Relaxed structures: CdGa2O4

One point defect at a time was put into CdGa2O4: Ga vacancy; Cd-on-Ga antisite. The perfect cell has 28 atoms. Its lattice was held, and the atoms relaxed.

A neutral Ga vacancy in CdGa2O4 (Fd-3m), 28-atom cell, spin-polarized, relaxed in r2SCAN:
{"group": "P2/m", "cell": {"a": 6.091, "b": 6.091, "c": 8.614, "beta": 90.0}, "sites": [["Cd", "2m", 0.2671, 0, 0.8705], ["Cd", "2n", 0.2645, 0.5, 0.6274], ["Ga", "1b", 0, 0.5, 0], ["Ga", "1c", 0, 0, 0.5], ["Ga", "1e", 0.5, 0.5, 0], ["Ga", "4o", 0.2341, 0.2504, 0.2462], ["O", "2m", 0.0197, 0, 0.2634], ["O", "2m", 0.4328, 0, 0.2503], ["O", "2n", 0.0223, 0.5, 0.2249], ["O", "2n", 0.4535, 0.5, 0.2318], ["O", "4o", 0.2113, 0.234, 0.4713], ["O", "4o", 0.2508, 0.2863, 0.0148]]}

A neutral Ga vacancy in CdGa2O4 (Fd-3m), 28-atom cell, spin-polarized, relaxed in PBEsol:
{"group": "P2/m", "cell": {"a": 6.094, "b": 6.094, "c": 8.618, "beta": 90.0}, "sites": [["Cd", "2m", 0.2668, 0, 0.8714], ["Cd", "2n", 0.2614, 0.5, 0.6261], ["Ga", "1b", 0, 0.5, 0], ["Ga", "1c", 0, 0, 0.5], ["Ga", "1e", 0.5, 0.5, 0], ["Ga", "4o", 0.2379, 0.2504, 0.2474], ["O", "2m", 0.0201, 0, 0.2621], ["O", "2m", 0.4346, 0, 0.2466], ["O", "2n", 0.0241, 0.5, 0.2259], ["O", "2n", 0.4574, 0.5, 0.2321], ["O", "4o", 0.2115, 0.2341, 0.4717], ["O", "4o", 0.2502, 0.2864, 0.0144]]}

A neutral Cd-on-Ga antisite in CdGa2O4 (Fd-3m), 28-atom cell, spin-polarized, relaxed in r2SCAN:
{"group": "P2/m", "cell": {"a": 6.091, "b": 6.091, "c": 8.614, "beta": 90.0}, "sites": [["Cd", "1g", 0.5, 0, 0.5], ["Cd", "2m", 0.2583, 0, 0.8786], ["Cd", "2n", 0.2558, 0.5, 0.6277], ["Ga", "1b", 0, 0.5, 0], ["Ga", "1c", 0, 0, 0.5], ["Ga", "1e", 0.5, 0.5, 0], ["Ga", "4o", 0.2369, 0.2513, 0.2448], ["O", "2m", 0.0225, 0, 0.2655], ["O", "2m", 0.4416, 0, 0.246], ["O", "2n", 0.0272, 0.5, 0.2265], ["O", "2n", 0.4582, 0.5, 0.2314], ["O", "4o", 0.2244, 0.2291, 0.4725], ["O", "4o", 0.2489, 0.2887, 0.0157]]}

A neutral Cd-on-Ga antisite in CdGa2O4 (Fd-3m), 28-atom cell, spin-polarized, relaxed in PBEsol (doubtful):
{"group": "P2/m", "cell": {"a": 6.094, "b": 6.094, "c": 8.618, "beta": 90.0}, "sites": [["Cd", "1g", 0.5, 0, 0.5], ["Cd", "2m", 0.2578, 0, 0.8785], ["Cd", "2n", 0.2556, 0.5, 0.6285], ["Ga", "1b", 0, 0.5, 0], ["Ga", "1c", 0, 0, 0.5], ["Ga", "1e", 0.5, 0.5, 0], ["Ga", "4o", 0.2384, 0.2502, 0.2444], ["O", "2m", 0.0223, 0, 0.2661], ["O", "2m", 0.442, 0, 0.2439], ["O", "2n", 0.0283, 0.5, 0.2283], ["O", "2n", 0.4591, 0.5, 0.2319], ["O", "4o", 0.2265, 0.2282, 0.4745], ["O", "4o", 0.2483, 0.2886, 0.0149]]}
